Relaxed structures: InGaPSb

Films of InGaPSb with (11-20) faces were cut to different thicknesses. Each has the bulk's composition, and bare surfaces. Indices refer to the conventional cell of the ordered crystal (P3m1). The in-plane lattice was held at the bulk's, and all atoms relaxed.

The (11-20) surface of InGaPSb (P3m1), 4.2 Å film, relaxed in PBEsol (VASP):
8
Lattice="6.9594 0 0 0 7.3178 0 0 0 15.1125" pbc="T T F"
Sb 0.893 3.744 6.13
P 4.604 6.001 6.38
In 3.448 3.941 7.223
Ga 6.728 5.828 7.247
In 3.448 0.282 7.889
Ga 6.728 2.169 7.865
P 4.604 2.342 8.733
Sb 0.893 0.085 8.983

The (11-20) surface of InGaPSb (P3m1), 6.3 Å film, relaxed in PBEsol (VASP):
12
Lattice="6.9594 0 0 0 7.3178 0 0 0 17.2249" pbc="T T F"
Sb 0.77 3.449 6.183
P 4.52 6.207 6.375
In 3.41 4.02 6.901
Ga 6.703 5.731 6.92
Sb 0.924 0.075 8.612
P 4.544 2.454 8.612
Ga 6.938 2.618 8.612
In 3.808 7.264 8.612
In 3.41 4.02 10.324
Ga 6.703 5.731 10.305
P 4.52 6.207 10.85
Sb 0.77 3.449 11.042

The (11-20) surface of InGaPSb (P3m1), 8.4 Å film, relaxed in PBEsol (VASP):
16
Lattice="6.9594 0 0 0 7.3178 0 0 0 19.3374" pbc="T T F"
Sb 0.771 3.504 6.114
P 4.5 6.154 6.43
In 3.348 4.013 7.041
Ga 6.672 5.698 7.021
Ga 6.907 2.546 8.456
P 4.533 2.436 8.627
In 3.734 7.303 8.56
Sb 0.882 0.055 8.668
Sb 0.882 3.714 10.669
P 4.533 6.095 10.711
In 3.734 3.644 10.778
Ga 6.907 6.205 10.881
In 3.348 0.355 12.297
Ga 6.672 2.039 12.317
P 4.5 2.495 12.907
Sb 0.771 7.163 13.224
